Relaxed structures: ScAlN2

In ScAlN2, every Sc atom was replaced by B, Ga or In. Each began in the structure of ScAlN2, and the atoms and the lattice relaxed within its symmetry.

BAlN2 (R-3m), unstable to distortion according to a learned potential, relaxed in LDA (ABINIT):
{"group": "R-3m", "cell": {"a": 2.653, "c": 13.002}, "sites": [["Al", "3b", 0, 0, 0.5], ["B", "3a", 0, 0, 0], ["N", "6c", 0, 0, 0.2587]]}

InAlN2 (R-3m), held on the lattice of ScAlN2, relaxed in PBEsol (VASP):
{"group": "R-3m", "cell": {"a": 3.033, "c": 14.696}, "sites": [["Al", "3b", 0, 0, 0.5], ["In", "3a", 0, 0, 0], ["N", "6c", 0, 0, 0.2387]]}

InAlN2 (R-3m), held on the lattice of ScAlN2, relaxed in LDA (ABINIT):
{"group": "R-3m", "cell": {"a": 3.003, "c": 14.547}, "sites": [["Al", "3b", 0, 0, 0.5], ["In", "3a", 0, 0, 0], ["N", "6c", 0, 0, 0.2387]]}
